Relaxed structures: Cr3Pt

The amount of Sn in Cr3Pt was varied, by putting it in place of one Pt atom in cells of 32 and 16 atoms. In each cell the atoms and the lattice relaxed.

Cr3Pt (Pm-3n), relaxed in WC (GPAW):
{"group": "Pm-3n", "cell": {"a": 4.629}, "sites": [["Cr", "6c", 0, 0.5, 0.25], ["Pt", "2a", 0, 0, 0]]}

Cr3Pt (Pm-3n), relaxed in OFR2 (VASP):
{"group": "Pm-3n", "cell": {"a": 4.609}, "sites": [["Cr", "6c", 0, 0.5, 0.25], ["Pt", "2a", 0, 0, 0]]}

Cr3Pt (Pm-3n), relaxed in r2SCAN+SOC (our DFT code):
{"group": "Pm-3n", "cell": {"a": 4.635}, "sites": [["Cr", "6c", 0, 0.5, 0.25], ["Pt", "2a", 0, 0, 0]]}

Sn substituting for Pt in Cr3Pt (Pm-3n), 12.5% Sn, relaxed in r2SCAN (our DFT code):
{"group": "Im-3", "cell": {"a": 9.309}, "sites": [["Cr", "24g", 0, 0.1312, 0.2539], ["Cr", "24g", 0, 0.3714, 0.2505], ["Pt", "6b", 0, 0, 0.5], ["Pt", "8c", 0.25, 0.25, 0.25], ["Sn", "2a", 0, 0, 0]]}

Sn substituting for Pt in Cr3Pt (Pm-3n), 12.5% Sn, relaxed in PBEsol (our DFT code):
{"group": "Im-3", "cell": {"a": 9.264}, "sites": [["Cr", "24g", 0, 0.1293, 0.2542], ["Cr", "24g", 0, 0.3729, 0.2507], ["Pt", "6b", 0, 0, 0.5], ["Pt", "8c", 0.25, 0.25, 0.25], ["Sn", "2a", 0, 0, 0]]}

Sn substituting for Pt in Cr3Pt (Pm-3n), 12.5% Sn, relaxed in OFR2 (VASP):
{"group": "Im-3", "cell": {"a": 9.254}, "sites": [["Cr", "24g", 0, 0.1314, 0.2543], ["Cr", "24g", 0, 0.3714, 0.2504], ["Pt", "6b", 0, 0, 0.5], ["Pt", "8c", 0.25, 0.25, 0.25], ["Sn", "2a", 0, 0, 0]]}

Sn substituting for Pt in Cr3Pt (Pm-3n), 12.5% Sn, relaxed in r2SCAN+SOC (our DFT code):
{"group": "Im-3", "cell": {"a": 9.305}, "sites": [["Cr", "24g", 0, 0.1312, 0.254], ["Cr", "24g", 0, 0.3716, 0.2505], ["Pt", "6b", 0, 0, 0.5], ["Pt", "8c", 0.25, 0.25, 0.25], ["Sn", "2a", 0, 0, 0]]}

Sn substituting for Pt in Cr3Pt (Pm-3n), 12.5% Sn, relaxed in HSE06 (our DFT code):
{"group": "Im-3", "cell": {"a": 9.277}, "sites": [["Cr", "24g", 0, 0.1387, 0.2542], ["Cr", "24g", 0, 0.3653, 0.25], ["Pt", "6b", 0, 0, 0.5], ["Pt", "8c", 0.25, 0.25, 0.25], ["Sn", "2a", 0, 0, 0]]}

Sn substituting for Pt in Cr3Pt (Pm-3n), 25% Sn, relaxed in r2SCAN (our DFT code):
{"group": "Fm-3", "cell": {"a": 9.344}, "sites": [["Cr", "48h", 0, 0.2454, 0.3686], ["Pt", "4b", 0, 0, 0.5], ["Pt", "8c", 0.25, 0.25, 0.25], ["Sn", "4a", 0, 0, 0]]}

Sn substituting for Pt in Cr3Pt (Pm-3n), 25% Sn, relaxed in PBEsol (our DFT code):
{"group": "Fm-3", "cell": {"a": 9.298}, "sites": [["Cr", "48h", 0, 0.2453, 0.3699], ["Pt", "4b", 0, 0, 0.5], ["Pt", "8c", 0.25, 0.25, 0.25], ["Sn", "4a", 0, 0, 0]]}

Sn substituting for Pt in Cr3Pt (Pm-3n), 25% Sn, relaxed in WC (GPAW):
{"group": "Fm-3", "cell": {"a": 9.32}, "sites": [["Cr", "48h", 0, 0.2454, 0.3702], ["Pt", "4b", 0, 0, 0.5], ["Pt", "8c", 0.25, 0.25, 0.25], ["Sn", "4a", 0, 0, 0]]}

Sn substituting for Pt in Cr3Pt (Pm-3n), 25% Sn, relaxed in OFR2 (VASP):
{"group": "Fm-3", "cell": {"a": 9.291}, "sites": [["Cr", "48h", 0, 0.2451, 0.368], ["Pt", "4b", 0, 0, 0.5], ["Pt", "8c", 0.25, 0.25, 0.25], ["Sn", "4a", 0, 0, 0]]}

Sn substituting for Pt in Cr3Pt (Pm-3n), 25% Sn, relaxed in r2SCAN+SOC (our DFT code):
{"group": "Fm-3", "cell": {"a": 9.341}, "sites": [["Cr", "48h", 0, 0.2454, 0.3687], ["Pt", "4b", 0, 0, 0.5], ["Pt", "8c", 0.25, 0.25, 0.25], ["Sn", "4a", 0, 0, 0]]}

Sn substituting for Pt in Cr3Pt (Pm-3n), 25% Sn, relaxed in HSE06 (our DFT code):
{"group": "Fm-3", "cell": {"a": 9.293}, "sites": [["Cr", "48h", 0, 0.2452, 0.3655], ["Pt", "4b", 0, 0, 0.5], ["Pt", "8c", 0.25, 0.25, 0.25], ["Sn", "4a", 0, 0, 0]]}
